Relaxed structures: Pb2GeS4

One point defect at a time was put into Pb2GeS4: Ge vacancy; Pb vacancy (5-fold site). The perfect cell has 28 atoms. Its lattice was held, and the atoms relaxed.

Pb2GeS4 (P21/c), relaxed in PBEsol (VASP):
{"group": "P2_1/c", "cell": {"a": 7.852, "b": 9.181, "c": 10.778, "beta": 114.8}, "sites": [["Ge", "4e", 0.2842, 0.1888, 0.9945], ["Pb", "4e", 0.0449, 0.6662, 0.3438], ["Pb", "4e", 0.3958, 0.5544, 0.1468], ["S", "4e", 0.0749, 0.1341, 0.4461], ["S", "4e", 0.2181, 0.0944, 0.7905], ["S", "4e", 0.2516, 0.0137, 0.1258], ["S", "4e", 0.4397, 0.7021, 0.898]]}

A neutral Ge vacancy in Pb2GeS4 (P21/c), 28-atom cell, relaxed in PBEsol (VASP):
27
Lattice="7.8517 0 -0.042 0 9.1807 0 3.3829 0 9.7658" pbc="T T T"
Ge 5.593 1.77 0.07
S 7.082 3.356 0.499
S 4.264 6.462 1.02
S 1.453 8.956 1.083
Pb 2.625 4.4 1.309
Pb 6.671 7.697 1.569
S 5.147 0.935 2.094
S 8.34 5.486 2.817
Pb 3.261 8.252 2.965
Pb 6.818 3.054 3.339
S 4.118 4.209 3.554
S 1.543 1.595 4.098
S 6.409 7.891 4.459
Ge 7.901 6.285 4.835
Ge 3.294 2.67 4.962
S 4.812 1.151 5.434
Pb 4.472 6.085 5.842
S 6.975 4.662 6.044
S 9.518 7.271 5.965
Pb 8.014 0.43 6.328
S 2.993 3.741 6.907
S 5.468 7.949 7.806
Pb 4.386 1.492 8.18
Pb 8.725 5.094 8.277
S 9.776 0.141 8.563
S 7.27 2.74 8.792
S 4.717 7.309 9.622

A neutral Pb vacancy (5-fold site) in Pb2GeS4 (P21/c), 28-atom cell, spin-polarized, relaxed in PBEsol (VASP):
27
Lattice="7.8517 0 -0.042 0 9.1807 0 3.3829 0 9.7658" pbc="T T T"
S 7.159 3.25 0.516
S 3.883 6.549 1.172
S 1.334 9.083 1.226
Pb 2.541 4.163 1.36
Pb 6.745 7.621 1.436
S 5.19 0.856 1.942
S 8.247 5.42 2.797
Pb 6.74 3.054 3.326
Pb 3.138 8.685 3.377
S 4.254 4.396 3.63
S 1.679 1.867 3.974
S 6.419 7.92 4.299
Ge 7.838 6.278 4.806
Ge 3.408 2.842 4.997
S 4.822 1.178 5.408
S 9.593 7.364 5.672
S 6.971 4.708 6.105
Pb 8.054 0.449 6.205
Pb 4.527 6.015 6.493
S 2.929 3.741 6.943
S 6.005 8.321 7.74
Pb 4.47 1.584 8.209
S 9.852 0.207 8.404
S 7.235 2.826 8.797
S 4.232 5.809 9.29
Ge 8.974 1.787 9.727
Ge 5.644 7.469 9.748
